Trigonal Ga3B3N4P2 from first principles

This crystal was built from Al3B3N4P2 (P3m1; itself made from BN by substitution) by replacing Al by Ga.

VASP relaxed the cell in rev-vdW-DF2, with PBE PAW potentials (B, N, P, Ga_d), a 520 eV cutoff, Gaussian smearing of 0.1 eV.

Computing times, on virtual CPUs of a shared server
Method | k-points | One run
rev-vdW-DF2 (VASP) | 13×13×2 | 3.7 min on 2 CPUs
One run is the wall time to compute the 12-atom cell from scratch, at fixed geometry with those k-points, plus any analysis of its bands, orbitals and charges, which differs between methods.

An atom moved by 0.8 Å as the cell relaxed, so its bonds may not be those that it was built with. A machine-learned potential finds that this structure, once disturbed, distorts and gains at least 199 meV per atom. The density of states is a broadened average over interpolated bands, and can be 20% or more from the value at the Fermi level itself. The formation energy's elemental references include orthorhombic P.

The crystal is trigonal (P3m1). Its primitive cell in extended XYZ format, in Å:
12
Lattice="2.8296 0 0 -1.4148 2.4505 0 0 0 20.7728" pbc="T T T"
B 0 1.634 4.979
B 0 1.634 12.265
B 0 1.634 8.985
N 0 0 8.976
N 1.415 0.817 12.243
N 0 0 15.216
N 1.415 0.817 18.023
Ga 0 1.634 2.744
Ga 0 1.634 18.919
Ga 0 1.634 16.029
P 0 0 0.451
P 1.415 0.817 5.808

Property | rev-vdW-DF2
Formation energy (eV/atom) | 0.146
Volume per atom (Å³) | 12.00
Density of states within 0.4 eV of E_F (states/eV per atom) | 0.24

It has no band gap in rev-vdW-DF2.

In rev-vdW-DF2 it is unstable against its elements.